Relaxed structures: YRh2Ga2

In YRh2Ga2, a fraction x of the Ga atoms was replaced by Al. Every composition used one cell of 10 atoms with 4 of these sites, and the atoms and the lattice relaxed.

YRh2Ga2 (Fmmm), relaxed in r2SCAN (our DFT code):
{"group": "Fmmm", "cell": {"a": 5.964, "b": 5.968, "c": 9.909}, "sites": [["Ga", "8i", 0, 0, 0.3734], ["Rh", "8f", 0.25, 0.25, 0.25], ["Y", "4a", 0, 0, 0]]}

YRh2Ga2 (Fmmm), relaxed in PBEsol (our DFT code):
{"group": "Fmmm", "cell": {"a": 5.906, "b": 5.913, "c": 9.904}, "sites": [["Ga", "8i", 0, 0, 0.3752], ["Rh", "8f", 0.25, 0.25, 0.25], ["Y", "4a", 0, 0, 0]]}

YRh2Ga2 (Fmmm), relaxed in vdW-DF2 (VASP):
{"group": "Fmmm", "cell": {"a": 6.175, "b": 6.184, "c": 10.14}, "sites": [["Ga", "8i", 0, 0, 0.3738], ["Rh", "8f", 0.25, 0.25, 0.25], ["Y", "4a", 0, 0, 0]]}

YRh2Ga2 (Fmmm), relaxed in HISS (our DFT code):
{"group": "Fmmm", "cell": {"a": 6.002, "b": 6.007, "c": 9.721}, "sites": [["Ga", "8i", 0, 0, 0.3699], ["Rh", "8f", 0.25, 0.25, 0.25], ["Y", "4a", 0, 0, 0]]}

YRh2Ga2 (Fmmm), relaxed in HSE06 (our DFT code):
{"group": "Fmmm", "cell": {"a": 5.995, "b": 5.998, "c": 9.832}, "sites": [["Ga", "8i", 0, 0, 0.371], ["Rh", "8f", 0.25, 0.25, 0.25], ["Y", "4a", 0, 0, 0]]}

Y2Rh4AlGa3 (Amm2), relaxed in PBEsol (our DFT code):
{"group": "Amm2", "cell": {"a": 5.911, "b": 5.922, "c": 9.899}, "sites": [["Al", "2a", 0, 0, 0.6362], ["Ga", "2a", 0, 0, 0.3807], ["Ga", "2b", 0.5, 0, 0.1191], ["Ga", "2b", 0.5, 0, 0.8699], ["Rh", "8f", 0.2502, 0.2443, 0.2493], ["Y", "2a", 0, 0, 0.9934], ["Y", "2b", 0.5, 0, 0.5037]]}

YRh2AlGa (Fmm2), relaxed in r2SCAN (our DFT code):
{"group": "Fmm2", "cell": {"a": 5.986, "b": 5.991, "c": 9.866}, "sites": [["Al", "4a", 0, 0, 0.3675], ["Ga", "4a", 0, 0, 0.6267], ["Rh", "8b", 0.25, 0.25, 0.2516], ["Y", "4a", 0, 0, 0.0025]]}

YRh2AlGa (Fmm2), relaxed in PBEsol (our DFT code):
{"group": "Fmm2", "cell": {"a": 5.931, "b": 5.94, "c": 9.86}, "sites": [["Al", "4a", 0, 0, 0.3693], ["Ga", "4a", 0, 0, 0.6249], ["Rh", "8b", 0.25, 0.25, 0.2512], ["Y", "4a", 0, 0, 0.0035]]}

YRh2AlGa (Fmm2), relaxed in vdW-DF2 (VASP):
{"group": "Fmm2", "cell": {"a": 6.169, "b": 6.178, "c": 10.047}, "sites": [["Al", "4a", 0, 0, 0.3677], ["Ga", "4a", 0, 0, 0.6245], ["Rh", "8b", 0.25, 0.25, 0.2541], ["Y", "4a", 0, 0, 0.9997]]}

YRh2AlGa (Fmm2), relaxed in HISS (our DFT code):
{"group": "Fmm2", "cell": {"a": 6.015, "b": 6.017, "c": 9.694}, "sites": [["Al", "4a", 0, 0, 0.3642], ["Ga", "4a", 0, 0, 0.6304], ["Rh", "8b", 0.25, 0.25, 0.2521], ["Y", "4a", 0, 0, 0.0011]]}

YRh2AlGa (Fmm2), relaxed in HSE06 (our DFT code):
{"group": "Fmm2", "cell": {"a": 6.007, "b": 6.009, "c": 9.792}, "sites": [["Al", "4a", 0, 0, 0.3653], ["Ga", "4a", 0, 0, 0.629], ["Rh", "8b", 0.25, 0.25, 0.2521], ["Y", "4a", 0, 0, 0.0013]]}

Y2Rh4Al3Ga (Amm2), relaxed in PBEsol (our DFT code):
{"group": "Amm2", "cell": {"a": 5.94, "b": 5.95, "c": 9.869}, "sites": [["Al", "2a", 0, 0, 0.6348], ["Al", "2b", 0.5, 0, 0.1274], ["Al", "2b", 0.5, 0, 0.8627], ["Ga", "2a", 0, 0, 0.3806], ["Rh", "8f", 0.2489, 0.2452, 0.2497], ["Y", "2a", 0, 0, 0.9938], ["Y", "2b", 0.5, 0, 0.5018]]}

YRh2Al2 (Fmmm), relaxed in r2SCAN (our DFT code):
{"group": "Fmmm", "cell": {"a": 6.017, "b": 6.02, "c": 9.844}, "sites": [["Al", "8i", 0, 0, 0.3662], ["Rh", "8f", 0.25, 0.25, 0.25], ["Y", "4a", 0, 0, 0]]}

YRh2Al2 (Fmmm), relaxed in PBEsol (our DFT code):
{"group": "Fmmm", "cell": {"a": 5.967, "b": 5.974, "c": 9.834}, "sites": [["Al", "8i", 0, 0, 0.368], ["Rh", "8f", 0.25, 0.25, 0.25], ["Y", "4a", 0, 0, 0]]}

YRh2Al2 (Fmmm), relaxed in vdW-DF2 (VASP):
{"group": "Fmmm", "cell": {"a": 6.174, "b": 6.182, "c": 9.972}, "sites": [["Al", "8i", 0, 0, 0.3679], ["Rh", "8f", 0.25, 0.25, 0.25], ["Y", "4a", 0, 0, 0]]}

YRh2Al2 (started in Fmmm), relaxed in HISS (our DFT code):
{"group": "I4/mmm", "cell": {"a": 4.265, "c": 9.696}, "sites": [["Al", "4e", 0, 0, 0.3631], ["Rh", "4d", 0, 0.5, 0.25], ["Y", "2a", 0, 0, 0]]}

YRh2Al2 (Fmmm), relaxed in HSE06 (our DFT code):
{"group": "Fmmm", "cell": {"a": 6.026, "b": 6.027, "c": 9.77}, "sites": [["Al", "8i", 0, 0, 0.3645], ["Rh", "8f", 0.25, 0.25, 0.25], ["Y", "4a", 0, 0, 0]]}
